Relaxed structures: La2Mg17

In La2Mg17, one La atom in 4 was replaced by Ba or Lu. All runs used one cell of 38 atoms, in which the atoms and the lattice relaxed.

Ba substituting for La in La2Mg17 (R-3m), 1 in 4, relaxed in r2SCAN:
{"group": "R3m", "cell": {"a": 10.397, "c": 30.662}, "sites": [["Ba", "3a", 0, 0, 0.3313], ["La", "3a", 0, 0, 0.1664], ["La", "3a", 0, 0, 0.6666], ["La", "3a", 0, 0, 0.8334], ["Mg", "3a", 0, 0, 0.0496], ["Mg", "3a", 0, 0, 0.4518], ["Mg", "3a", 0, 0, 0.5497], ["Mg", "3a", 0, 0, 0.9506], ["Mg", "9b", 0.0003, 0.5001, 0.9229], ["Mg", "9b", 0.0026, 0.5013, 0.7506], ["Mg", "9b", 0.0044, 0.5022, 0.4242], ["Mg", "9b", 0.1672, 0.3344, 0.5832], ["Mg", "9b", 0.1679, 0.3359, 0.9089], ["Mg", "9b", 0.1721, 0.3442, 0.4103], ["Mg", "18c", 0.0004, 0.2982, 0.4998], ["Mg", "18c", 0.0386, 0.3692, 0.6669]]}

Ba substituting for La in La2Mg17 (R-3m), 1 in 4, relaxed in PBEsol:
{"group": "R3m", "cell": {"a": 10.326, "c": 30.515}, "sites": [["Ba", "3a", 0, 0, 0.6683], ["La", "3a", 0, 0, 0.1661], ["La", "3a", 0, 0, 0.334], ["La", "3a", 0, 0, 0.8341], ["Mg", "3a", 0, 0, 0.0496], ["Mg", "3a", 0, 0, 0.4501], ["Mg", "3a", 0, 0, 0.5485], ["Mg", "3a", 0, 0, 0.9501], ["Mg", "9b", 0.0014, 0.5007, 0.7502], ["Mg", "9b", 0.0045, 0.5022, 0.4245], ["Mg", "9b", 0.0122, 0.5061, 0.9233], ["Mg", "9b", 0.1672, 0.3344, 0.4102], ["Mg", "9b", 0.1677, 0.3354, 0.5828], ["Mg", "9b", 0.1691, 0.3382, 0.9088], ["Mg", "18c", 0.0028, 0.2995, 0.9998], ["Mg", "18c", 0.0337, 0.3666, 0.1668]]}

Lu substituting for La in La2Mg17 (R-3m), 1 in 4, relaxed in r2SCAN:
{"group": "R3m", "cell": {"a": 10.283, "c": 30.458}, "sites": [["La", "3a", 0, 0, 0.1664], ["La", "3a", 0, 0, 0.6663], ["La", "3a", 0, 0, 0.8335], ["Lu", "3a", 0, 0, 0.3357], ["Mg", "3a", 0, 0, 0.0493], ["Mg", "3a", 0, 0, 0.4494], ["Mg", "3a", 0, 0, 0.5489], ["Mg", "3a", 0, 0, 0.9507], ["Mg", "9b", 0.001, 0.5005, 0.7501], ["Mg", "9b", 0.0033, 0.5016, 0.2506], ["Mg", "9b", 0.0078, 0.5039, 0.4232], ["Mg", "9b", 0.0131, 0.5065, 0.924], ["Mg", "9b", 0.1678, 0.3356, 0.9094], ["Mg", "9b", 0.1686, 0.3372, 0.4093], ["Mg", "18c", 0.0001, 0.2989, 0.5001], ["Mg", "18c", 0.0029, 0.3043, 0.9999]]}

Lu substituting for La in La2Mg17 (R-3m), 1 in 4, relaxed in PBEsol:
{"group": "R3m", "cell": {"a": 10.222, "c": 30.343}, "sites": [["La", "3a", 0, 0, 0.166], ["La", "3a", 0, 0, 0.6658], ["La", "3a", 0, 0, 0.8342], ["Lu", "3a", 0, 0, 0.3362], ["Mg", "3a", 0, 0, 0.0495], ["Mg", "3a", 0, 0, 0.4492], ["Mg", "3a", 0, 0, 0.5491], ["Mg", "3a", 0, 0, 0.9506], ["Mg", "9b", 0.0015, 0.5008, 0.7502], ["Mg", "9b", 0.0039, 0.5019, 0.2507], ["Mg", "9b", 0.0091, 0.5045, 0.4234], ["Mg", "9b", 0.0146, 0.5073, 0.924], ["Mg", "9b", 0.1676, 0.3353, 0.909], ["Mg", "9b", 0.1693, 0.3385, 0.4092], ["Mg", "18c", 0.0002, 0.3006, 0.5], ["Mg", "18c", 0.0029, 0.3059, 0]]}
